Relaxed structures: AuCuSnBi

Films of AuCuSnBi with (11-20) faces were cut to different thicknesses. Each has the bulk's composition, and bare surfaces. The in-plane lattice was held at the bulk's, and all atoms relaxed.

AuCuSnBi (P3m1), relaxed in r2SCAN (VASP):
{"group": "P3m1", "cell": {"a": 4.388, "c": 5.335}, "sites": [["Au", "1a", 0, 0, 0.5103], ["Bi", "1b", "1/3", "2/3", 0.2247], ["Cu", "1a", 0, 0, 0.9979], ["Sn", "1c", "2/3", "1/3", 0.7671]]}

The (11-20) surface of AuCuSnBi (P3m1), 4.4 Å film, relaxed in r2SCAN (VASP):
8
Lattice="5.3338 0 0 0 7.6005 0 0 0 15.1816" pbc="T T F"
Bi 4.216 1.54 6.252
Sn 1.154 6.025 6.547
Au 2.67 3.82 7.035
Cu 5.295 3.817 6.995
Au 2.67 0.02 8.147
Cu 5.295 0.017 8.187
Sn 1.154 2.224 8.635
Bi 4.216 5.34 8.93

The (11-20) surface of AuCuSnBi (P3m1), 4.4 Å film, relaxed in PBEsol (VASP):
8
Lattice="5.2683 0 0 0 7.5619 0 0 0 15.1816" pbc="T T F"
Bi 4.164 1.471 6.3
Sn 1.131 6.048 6.576
Au 2.636 3.807 6.939
Cu 5.239 3.797 6.879
Au 2.636 0.026 8.243
Cu 5.239 0.016 8.303
Sn 1.131 2.267 8.605
Bi 4.164 5.252 8.881

The (11-20) surface of AuCuSnBi (P3m1), 6.5 Å film, relaxed in r2SCAN (VASP):
12
Lattice="5.3338 0 0 0 7.6005 0 0 0 17.3632" pbc="T T F"
Bi 4.124 1.262 6.341
Cu 0.003 3.721 6.688
Au 2.617 3.758 6.652
Sn 1.241 6.322 6.673
Au 2.677 0.095 8.682
Cu 5.315 0.127 8.682
Sn 1.217 2.423 8.682
Bi 4.159 5.233 8.682
Cu 0.003 3.721 10.675
Au 2.617 3.758 10.712
Sn 1.241 6.322 10.69
Bi 4.124 1.262 11.023

The (11-20) surface of AuCuSnBi (P3m1), 6.5 Å film, relaxed in PBEsol (VASP):
12
Lattice="5.2683 0 0 0 7.5619 0 0 0 17.3632" pbc="T T F"
Bi 4.05 1.24 6.357
Au 2.592 3.737 6.646
Cu 5.268 3.713 6.673
Sn 1.257 6.29 6.674
Au 2.649 0.114 8.682
Cu 5.258 0.114 8.682
Sn 1.187 2.433 8.682
Bi 4.084 5.189 8.682
Au 2.592 3.737 10.717
Cu 5.268 3.713 10.69
Sn 1.257 6.29 10.689
Bi 4.05 1.24 11.007

The (11-20) surface of AuCuSnBi (P3m1), 8.7 Å film, relaxed in r2SCAN (VASP):
16
Lattice="5.3338 0 0 0 7.6005 0 0 0 19.5448" pbc="T T F"
Bi 4.225 1.269 6.401
Sn 1.155 6.192 6.588
Au 2.622 3.72 6.694
Cu 5.327 3.72 6.739
Au 2.624 0.076 8.539
Cu 0.007 0.1 8.7
Bi 4.141 5.228 8.659
Sn 1.234 2.497 8.763
Cu 0.007 3.9 10.844
Sn 1.234 6.297 10.782
Bi 4.141 1.427 10.886
Au 2.624 3.877 11.006
Cu 5.327 7.52 12.806
Au 2.622 7.52 12.851
Sn 1.155 2.391 12.956
Bi 4.225 5.069 13.144

The (11-20) surface of AuCuSnBi (P3m1), 8.7 Å film, relaxed in PBEsol (VASP):
16
Lattice="5.2683 0 0 0 7.5619 0 0 0 19.5448" pbc="T T F"
Bi 4.138 1.242 6.416
Sn 1.188 6.168 6.616
Au 2.599 3.691 6.677
Cu 5.263 3.702 6.716
Au 2.598 0.089 8.587
Cu 0.001 0.101 8.698
Bi 4.068 5.181 8.66
Sn 1.219 2.511 8.768
Cu 0.001 3.882 10.846
Sn 1.219 6.292 10.776
Bi 4.068 1.4 10.884
Au 2.598 3.87 10.958
Cu 5.263 7.482 12.829
Sn 1.188 2.387 12.929
Au 2.599 7.472 12.868
Bi 4.138 5.023 13.129
